Relaxed structures: Fe3ZnC

Biaxial strain was applied to Fe3ZnC in the (001) plane. Positive strain is tensile. Indices refer to the conventional cell of the ordered crystal (Pm-3m). The atoms and the rest of the lattice relaxed, so that the only stress is the imposed one.

Fe3ZnC (Pm-3m), spin-polarized, relaxed in PBE (GPAW):
{"group": "Pm-3m", "cell": {"a": 3.784}, "sites": [["C", "1b", 0.5, 0.5, 0.5], ["Fe", "3c", 0, 0.5, 0.5], ["Zn", "1a", 0, 0, 0]]}

Fe3ZnC (Pm-3m), -0.8% biaxial strain in the (001) plane, spin-polarized, relaxed in PBE (GPAW):
{"group": "P4/mmm", "cell": {"a": 3.754, "c": 3.802}, "sites": [["C", "1d", 0.5, 0.5, 0.5], ["Fe", "1c", 0.5, 0.5, 0], ["Fe", "2e", 0, 0.5, 0.5], ["Zn", "1a", 0, 0, 0]]}

Fe3ZnC (Pm-3m), +0.8% biaxial strain in the (001) plane, spin-polarized, relaxed in PBE (GPAW):
{"group": "P4/mmm", "cell": {"a": 3.815, "c": 3.767}, "sites": [["C", "1d", 0.5, 0.5, 0.5], ["Fe", "1c", 0.5, 0.5, 0], ["Fe", "2e", 0, 0.5, 0.5], ["Zn", "1a", 0, 0, 0]]}

Fe3ZnC (Pm-3m), +1.6% biaxial strain in the (001) plane, other dimensions held, spin-polarized, relaxed in PBE (GPAW):
{"group": "P4/mmm", "cell": {"a": 3.845, "c": 3.784}, "sites": [["C", "1d", 0.5, 0.5, 0.5], ["Fe", "1c", 0.5, 0.5, 0], ["Fe", "2e", 0, 0.5, 0.5], ["Zn", "1a", 0, 0, 0]]}
